Cubic Hf3Sb from first principles

This crystal was built from Ti3Sb (Pm-3m) by replacing Ti by Hf.

Method
Structure relaxed by r2SCAN in our DFT code. Relaxed separately: PBEsol (our DFT code).

Computing times, on virtual CPUs of a shared AMD EPYC server
Method | k-points | One run
r2SCAN (our DFT code) | 9×9×9 | 26 s on 1 CPU
r2SCAN (VASP) | 9×9×9 | not given
PBEsol (our DFT code) | 9×9×9 | 16 s on 1 CPU
rSCAN (VASP) | 9×9×9 | not given
HSE06 (our DFT code) | 7×7×7 | 24 s on 4 CPUs
HISS (our DFT code) | 7×7×7 | 24 s on 4 CPUs
One run is the wall time to compute the 4-atom cell from scratch, at fixed geometry with those k-points, plus any analysis of its bands, orbitals and charges, which differs between methods.

A machine-learned potential finds that this structure, once disturbed, distorts and gains at least 5 meV per atom. The plasma energy is the unscreened one, from the bands' slopes on the Fermi surface, which was sampled on a fine grid of its own, and not on the k-mesh. It is not the plasmon's energy, which is shifted by transitions between bands. Among metals that have been measured, Drude fits to optical data mostly come within 10% of such values for simple and noble metals. They are up to about 40% lower for transition metals and their compounds, and lower still for strongly correlated ones. Spin-orbit coupling can matter with Hf: in tests on metals with 5d elements, it lowered the plasma energy by 5% typically and 17% at most. The product ρλ of resistivity and mean free path follows from the Fermi surface alone, which was sampled on a fine grid of its own, and not on the k-mesh. It assumes one mean free path λ for all electrons, and gives neither ρ nor λ by itself. The smaller it is, the less resistivity a thin film's or wire's surfaces add. As a guide to real films it is rough: among metals that have been measured, fits to resistivity against thickness match it for some, and are larger for most, at times tenfold. Spin-orbit coupling can matter with Hf: in tests on W and Pt, it raised ρλ by 10 to 25%.

Structure
The crystal is cubic (Pm-3m). Its primitive cell in JSON:
{"lattice_angstrom": [[4.4043, 0.0, 0.0], [0.0, 4.4043, 0.0], [0.0, 0.0, 4.4043]], "species": ["Hf", "Hf", "Hf", "Sb"], "fractional": [[0.0, 0.5, 0.5], [0.5, 0.0, 0.5], [0.5, 0.5, 0.0], [0.0, 0.0, 0.0]]}

Properties
Formation energy (eV/atom): r2SCAN gives −0.296, PBEsol gives −0.312
Volume per atom (Å³): r2SCAN gives 21.36, PBEsol gives 20.78
Drude plasma energy (mean over directions), in eV: r2SCAN gives 4.41, PBEsol gives 4.60
Resistivity times mean free path, ρλ (mean over directions), in 10⁻¹⁶ Ω m²: r2SCAN gives 11.0, PBEsol gives 10.1

It has no band gap in r2SCAN, and the states at the Fermi level are mainly Hf d. It has none in HSE06 or HISS either.

Stability
At 0 K, BEEF-vdW in the program VASP finds no imaginary vibration at the zone centre, though the machine-learned potential PET-OMat-S finds it unstable against strain.